Crystal record: In3Al3As3N2Sb (Cm)

In3Al3As3N2Sb was modelled from In3Al3As5Sb (Cm; itself made from InAs by substitution) by replacing 40% of the As by N in an ordered pattern.

The geometry is from r2SCAN (our DFT code, 500 eV cutoff) under symmetry constraints. Values from PBEsol (our DFT code) follow a separate relaxation.

Computing times, on virtual CPUs of a shared AMD EPYC server
Method | k-points | One run
r2SCAN (our DFT code) | 8×8×8 | 4.7 min on 2 CPUs
r2SCAN (VASP) | 8×8×8 | not given
PBEsol (our DFT code) | 8×8×8 | 3.3 min on 2 CPUs
r2SCAN (our DFT code, second run) | 8×8×8 | 2.5 min on 2 CPUs
HISS+SOC (our DFT code) | 4×4×4 | 6.5 min on 12 CPUs
HSE06 (our DFT code) | 8×8×8 | 3.5 min on 16 CPUs
One run is the wall time to compute the 12-atom cell from scratch, at fixed geometry with those k-points, plus any analysis of its bands, orbitals and charges, which differs between methods.

The density of states is a broadened average over interpolated bands, and can be 20% or more from the value at the Fermi level itself.

data_In3Al3As3N2Sb
_symmetry_space_group_name_H-M 'Cm'
_symmetry_Int_Tables_number 8
_cell_length_a 13.002
_cell_length_b 3.933
_cell_length_c 10.955
_cell_angle_alpha 90
_cell_angle_beta 114.18
_cell_angle_gamma 90
loop_
_atom_site_label
_atom_site_fract_x
_atom_site_fract_y
_atom_site_fract_z
Al1 0.4685 0 0.132
Al2 0.1949 0 0.0218
Al3 0.834 0 0.2511
As1 0.0002 0 0.0177
As2 0.6685 0 0.3073
As3 0.9897 0 0.4719
N1 0.331 0 0.664
N2 0.3375 0 0.1709
In1 0.1909 0 0.4706
In2 0.4762 0 0.617
In3 0.8409 0 0.77
Sb1 0.6678 0 0.8556

Formation energy (eV/atom): r2SCAN gives −0.348, PBEsol gives −0.216
Volume per atom (Å³): r2SCAN gives 21.29, PBEsol gives 21.07
Density of states within 0.4 eV of E_F (states/eV per atom): r2SCAN gives 0.05, PBEsol gives 0.09

It has no band gap in r2SCAN, and the states at the Fermi level are mainly Sb p and As p. It has none in HSE06 either.